Relaxed structures: TiNb2Ru6Al3

In TiNb2Ru6Al3, one Al atom in 6 (site 2 of 2) was replaced by Ga or Cd. All runs used one cell of 24 atoms, in which the atoms and the lattice relaxed.

TiNb2Ru6Al3 (C2/m), relaxed in r2SCAN:
{"group": "C2/m", "cell": {"a": 7.493, "b": 12.982, "c": 4.328, "beta": 125.28}, "sites": [["Al", "2a", 0, 0, 0], ["Al", "4g", 0, 0.3341, 0], ["Nb", "4h", 0, 0.1658, 0.5], ["Ru", "4i", 0.2479, 0.5, 0.2479], ["Ru", "8j", 0.2488, 0.3339, 0.7488], ["Ti", "2d", 0, 0.5, 0.5]]}

TiNb2Ru6Al3 (C2/m), relaxed in PBEsol:
{"group": "C2/m", "cell": {"a": 7.459, "b": 12.924, "c": 4.309, "beta": 125.28}, "sites": [["Al", "2a", 0, 0, 0], ["Al", "4g", 0, 0.3339, 0], ["Nb", "4h", 0, 0.1658, 0.5], ["Ru", "4i", 0.2477, 0.5, 0.2477], ["Ru", "8j", 0.2486, 0.334, 0.7486], ["Ti", "2d", 0, 0.5, 0.5]]}

TiNb2Ru6Al3 (started in C2/m), relaxed in HSEsol:
{"group": "Immm", "cell": {"a": 4.283, "b": 6.053, "c": 12.844}, "sites": [["Al", "2a", 0, 0, 0], ["Al", "4i", 0, 0, 0.3342], ["Nb", "4j", 0, 0.5, 0.3342], ["Ru", "4h", 0, 0.248, 0.5], ["Ru", "8l", 0, 0.2511, 0.1661], ["Ti", "2d", 0, 0.5, 0]]}

TiNb2Ru6Al3 (started in C2/m), relaxed in HSE06:
{"group": "Immm", "cell": {"a": 4.309, "b": 6.09, "c": 12.922}, "sites": [["Al", "2a", 0, 0, 0], ["Al", "4i", 0, 0, 0.3342], ["Nb", "4j", 0, 0.5, 0.3341], ["Ru", "4h", 0, 0.2482, 0.5], ["Ru", "8l", 0, 0.251, 0.1662], ["Ti", "2d", 0, 0.5, 0]]}

Ga substituting for Al (site 2 of 2) in TiNb2Ru6Al3 (C2/m), 1 in 6, relaxed in r2SCAN:
24
Lattice="-4.3288 6.1162 0 -4.3299 -6.117 0 2.165 3.0585 6.4929" pbc="T T T"
Ti -4.329 -3.057 0.003
Ru -6.494 -1.542 0
Al 0 0 0.001
Ru -2.165 1.541 0
Ti -4.33 3.056 0.003
Ga -2.165 -3.058 2.156
Ru -4.341 -1.53 2.156
Nb -6.493 0.007 2.154
Nb -2.165 -0.007 2.154
Ru -4.318 1.529 2.156
Ru -0.011 1.532 2.156
Al -2.164 3.058 2.155
Ru -4.318 4.584 2.156
Ru -2.165 -1.515 4.347
Al -4.329 0 4.342
Al 0 0 4.337
Ru -6.493 1.514 4.347
Ru -2.165 1.522 4.336
Nb -4.332 3.057 4.336
Nb 0.004 3.059 4.336
Ru -2.164 4.594 4.336
Ru 0 1.521 6.484
Al -2.164 3.058 6.489
Ru -4.329 4.595 6.484

Ga substituting for Al (site 2 of 2) in TiNb2Ru6Al3 (C2/m), 1 in 6, relaxed in PBEsol:
24
Lattice="-4.309 6.088 0 -4.3099 -6.0886 0 2.1549 3.0443 6.4634" pbc="T T T"
Ti -4.308 -3.043 0.003
Ru -6.464 -1.536 0
Al 0 0 0.001
Ru -2.155 1.535 0
Ti -4.311 3.042 0.003
Ga -2.155 -3.044 2.149
Ru -4.32 -1.524 2.145
Nb -6.464 0.008 2.143
Nb -2.155 -0.008 2.143
Ru -4.299 1.523 2.145
Ru -0.011 1.526 2.145
Al -2.155 3.044 2.147
Ru -4.298 4.562 2.145
Ru -2.155 -1.507 4.328
Al -4.309 0 4.32
Al 0 0 4.315
Ru -6.464 1.507 4.328
Ru -2.155 1.514 4.317
Nb -4.313 3.043 4.316
Nb 0.004 3.045 4.316
Ru -2.154 4.574 4.317
Ru 0 1.513 6.455
Al -2.155 3.044 6.459
Ru -4.309 4.575 6.455

Ga substituting for Al (site 2 of 2) in TiNb2Ru6Al3 (C2/m), 1 in 6, relaxed in HSEsol:
24
Lattice="-4.2833 6.0523 0 -4.2845 -6.0532 0 2.1423 3.0266 6.424" pbc="T T T"
Ti -4.283 -3.025 0.003
Ru -6.426 -1.526 0
Al 0 0 0.001
Ru -2.142 1.525 0
Ti -4.284 3.024 0.003
Ga -2.142 -3.027 2.132
Ru -4.295 -1.513 2.134
Nb -6.425 0.006 2.131
Nb -2.143 -0.007 2.131
Ru -4.273 1.512 2.134
Ru -0.01 1.515 2.134
Al -2.142 3.026 2.13
Ru -4.273 4.537 2.134
Ru -2.142 -1.501 4.3
Al -4.284 0 4.297
Al 0 0 4.293
Ru -6.426 1.5 4.3
Ru -2.142 1.507 4.289
Nb -4.287 3.025 4.29
Nb 0.003 3.027 4.29
Ru -2.141 4.545 4.289
Ru 0 1.505 6.416
Al -2.142 3.026 6.42
Ru -4.283 4.547 6.416

Ga substituting for Al (site 2 of 2) in TiNb2Ru6Al3 (C2/m), 1 in 6, relaxed in HSE06:
24
Lattice="-4.3095 6.0899 0 -4.3113 -6.0912 0 2.1556 3.0456 6.4642" pbc="T T T"
Ti -4.311 -3.044 0.002
Ru -6.466 -1.535 0
Al 0 0 0.001
Ru -2.155 1.533 0
Ti -4.31 3.043 0.002
Ga -2.156 -3.046 2.145
Ru -4.322 -1.522 2.148
Nb -6.465 0.005 2.144
Nb -2.156 -0.006 2.144
Ru -4.299 1.52 2.148
Ru -0.011 1.523 2.148
Al -2.155 3.045 2.144
Ru -4.298 4.567 2.148
Ru -2.156 -1.51 4.327
Al -4.31 -0.001 4.324
Al 0 0 4.32
Ru -6.465 1.509 4.327
Ru -2.155 1.517 4.315
Nb -4.312 3.044 4.317
Nb 0.003 3.046 4.317
Ru -2.154 4.573 4.315
Ru 0 1.517 6.455
Al -2.155 3.045 6.46
Ru -4.31 4.573 6.455

Cd substituting for Al (site 2 of 2) in TiNb2Ru6Al3 (C2/m), 1 in 6, relaxed in r2SCAN:
24
Lattice="-4.353 6.1442 0 -4.3526 -6.1439 0 2.1763 3.0719 6.5225" pbc="T T T"
Ti -4.361 -3.064 0.003
Al 0 0 0.001
Ti -4.345 3.064 0.003
Cd -2.176 -3.072 2.176
Ru -4.417 -1.503 2.164
Nb -6.529 0.017 2.164
Nb -2.177 -0.016 2.164
Ru -4.289 1.503 2.164
Ru -0.065 1.511 2.166
Al -2.177 3.072 2.165
Ru -4.288 4.633 2.166
Ru -2.18 -1.487 4.415
Al -4.353 0 4.365
Al 0 0 4.354
Ru -6.526 1.487 4.415
Ru -2.179 1.532 4.356
Nb -4.353 3.066 4.351
Nb 0 3.078 4.351
Ru -2.174 4.612 4.356
Ru -4.351 1.524 6.52
Ru -0.004 1.562 6.468
Al -2.177 3.072 6.512
Ru -4.349 4.582 6.468
Ru -0.002 4.62 6.52

Cd substituting for Al (site 2 of 2) in TiNb2Ru6Al3 (C2/m), 1 in 6, relaxed in PBEsol:
24
Lattice="-4.332 6.113 0 -4.332 -6.113 0 2.166 3.0565 6.4914" pbc="T T T"
Ti -4.337 -3.046 0.008
Al 0 0 0.001
Ti -4.327 3.046 0.008
Cd -2.166 -3.057 2.168
Ru -4.396 -1.495 2.153
Nb -6.498 0.024 2.153
Nb -2.166 -0.024 2.153
Ru -4.268 1.495 2.153
Ru -0.065 1.504 2.155
Al -2.166 3.056 2.156
Ru -4.267 4.609 2.155
Al -4.332 0 4.345
Al 0 0 4.332
Ru -2.168 1.522 4.335
Nb -4.335 3.049 4.327
Nb 0.003 3.064 4.327
Ru -2.164 4.591 4.335
Ru -2.169 -1.479 4.396
Ru -6.495 1.479 4.396
Ru -0.003 1.552 6.436
Ru -4.329 4.561 6.436
Ru -4.331 1.516 6.49
Al -2.166 3.056 6.478
Ru -0.001 4.597 6.49

Cd substituting for Al (site 2 of 2) in TiNb2Ru6Al3 (C2/m), 1 in 6, relaxed in HSEsol:
24
Lattice="-4.3078 6.0806 0 -4.3055 -6.079 0 2.1528 3.0395 6.4512" pbc="T T T"
Ti -4.314 -3.032 0.003
Al 0 0 0.002
Ti -4.299 3.033 0.003
Ru -4.367 -1.487 2.141
Nb -6.459 0.017 2.141
Nb -2.154 -0.015 2.141
Ru -4.246 1.488 2.141
Ru -0.062 1.496 2.143
Al -2.154 3.04 2.141
Ru -4.246 4.584 2.143
Cd -2.153 -3.039 2.152
Al -4.307 0.001 4.319
Al 0 0 4.307
Ru -2.156 1.516 4.307
Nb -4.307 3.034 4.305
Nb -0.001 3.046 4.305
Ru -2.152 4.565 4.307
Ru -2.156 -1.474 4.364
Ru -6.457 1.475 4.364
Ru -0.003 1.543 6.399
Al -2.154 3.04 6.44
Ru -4.304 4.537 6.399
Ru -4.306 1.51 6.45
Ru -0.002 4.571 6.45

Cd substituting for Al (site 2 of 2) in TiNb2Ru6Al3 (C2/m), 1 in 6, relaxed in HSE06:
24
Lattice="-4.3351 6.1198 0 -4.3328 -6.1182 0 2.1664 3.0591 6.4926" pbc="T T T"
Ti -4.343 -3.052 0
Al 0 0 0.002
Ti -4.325 3.054 0
Cd -2.166 -3.059 2.164
Ru -4.396 -1.496 2.156
Nb -6.5 0.013 2.155
Nb -2.168 -0.011 2.155
Ru -4.272 1.497 2.156
Ru -0.063 1.504 2.158
Al -2.168 3.06 2.155
Ru -4.272 4.616 2.158
Al -4.334 0.001 4.345
Al 0 0 4.335
Ru -2.17 1.527 4.335
Nb -4.333 3.055 4.335
Nb -0.002 3.065 4.335
Ru -2.165 4.593 4.335
Ru -2.17 -1.483 4.391
Ru -6.498 1.485 4.391
Ru -0.004 1.556 6.439
Ru -4.331 4.563 6.439
Ru -4.333 1.52 6.491
Al -2.168 3.06 6.483
Ru -0.002 4.6 6.491
